Au2AgInSn4 (P2/m)

Au2AgInSn4 was derived from Au2CuInSn4 (P2/m; itself made from AuSn by substitution) by replacing Cu by Ag.

Method
We optimised the atoms and lattice with plane-wave r2SCAN in VASP, keeping the symmetry. For comparison we relaxed it with PBEsol (VASP) and the machine-learned potential PET-OMat-S.

Computing times, on virtual CPUs of a shared AMD EPYC server
Method | k-points | One run
r2SCAN (VASP) | 7×8×5 | not given
r2SCAN (GPAW) | 7×8×5 | 6.6 min on 8 CPUs
PBEsol (VASP) | 7×8×5 | not given
LAK (VASP) | 7×8×5 | not given
PET-OMat-S | n/a | under 1 s on 1 CPU
One run is the wall time to compute the 8-atom cell from scratch, at fixed geometry with those k-points, plus any analysis of its bands, orbitals and charges, which differs between methods.

A machine-learned potential finds that this structure, once disturbed, distorts and gains at least 11 meV per atom. The density of states is a broadened average over interpolated bands, and can be 20% or more from the value at the Fermi level itself. The k-mesh alone can make changes of about 3% in the density of states, so its trend here is hardly resolved.

Structure
The crystal is monoclinic (P2/m). Its primitive cell in extended XYZ format, in Å:
8
Lattice="5.6241 0 0.1036 0 4.4099 0 0.1394 0 7.8947" pbc="T T T"
Ag 2.812 0 0.052
In 0.07 2.205 3.947
Sn 1.408 2.205 1.27
Sn 4.355 2.205 6.728
Sn 1.709 0 5.412
Sn 4.055 0 2.586
Au 0 0 0
Au 2.882 2.205 3.999

Properties
Property | Method and value
Formation energy (eV/atom) | r2SCAN gives −0.013, PBEsol gives −0.086, PET-OMat-S gives −0.059
Volume per atom (Å³) | r2SCAN gives 24.47, PBEsol gives 23.88, PET-OMat-S gives 25.85
Bulk modulus (GPa) | PET-OMat-S gives 49
Density of states at E_F (states/eV per atom) | r2SCAN gives 0.42, PBEsol gives 0.43

It has no band gap in r2SCAN.

Stability
At 0 K, PET-OMat-S finds a vibration that is very soft or unstable.